Computed properties of Sc2In2BN5 (R3m)

Sc2In2BN5 was derived from Sc2In2AlN5 (R3m; itself made from ScN by substitution) by replacing Al by B.

Structure relaxed by PBEsol in the program VASP. Also run on that structure: r2SCAN (VASP). Relaxed separately: the machine-learned potential MACE-MPA-0.

Computing times, on virtual CPUs of a shared server
Method | k-points | One run
PBEsol (VASP) | 10×10×10 | 2.6 min on 2 CPUs
r2SCAN (VASP) | 10×10×10 | 7.6 min on 2 CPUs
MACE-MPA-0 | n/a | under 1 s on 1 CPU
One run is the wall time to compute the 10-atom cell from scratch, at fixed geometry with those k-points, plus any analysis of its bands, orbitals and charges, which differs between methods.

A machine-learned potential finds that this structure, once disturbed, distorts and gains at least 477 meV per atom. In PBEsol, the valence edge lies off the points of symmetry and was only roughly located, which at times puts the hole mass 10% or more off.

Property | Method and value
Band gap (eV) | PBEsol gives 0.86, r2SCAN gives 1.32
Formation energy (eV/atom) | PBEsol gives −0.434, MACE-MPA-0 gives −0.304
Volume per atom (Å³) | PBEsol gives 10.58, MACE-MPA-0 gives 11.10
Harmonic-mean electron mass (m_e) | PBEsol gives 0.353
Harmonic-mean hole mass (m_e) | PBEsol gives 0.69

In PBEsol the gap is indirect; the valence edge is mainly N p; the conduction edge is mainly Sc d and In s.

At 0 K, MACE-MPA-0 finds it unstable, with imaginary vibration at the zone centre (down to 562i cm⁻¹).

data_Sc2In2BN5
_symmetry_space_group_name_H-M 'R3m'
_symmetry_Int_Tables_number 160
_cell_length_a 3.117
_cell_length_b 3.117
_cell_length_c 37.736
_cell_angle_alpha 90
_cell_angle_beta 90
_cell_angle_gamma 120
loop_
_atom_site_label
_atom_site_fract_x
_atom_site_fract_y
_atom_site_fract_z
N1 0 0 0.1036
N2 0 0 0.5048
N3 0 0 0.9058
N4 0 0 0.288
N5 0 0 0.6967
B1 0 0 0.5969
Sc1 0 0 0.8039
Sc2 0 0 0.2064
In1 0 0 0.9935
In2 0 0 0.4004

Sc has 6 N at 2.18 to 2.23 Å; In has 6 N at 2.27 to 2.32 Å; B has 6 N at 2.02 Å.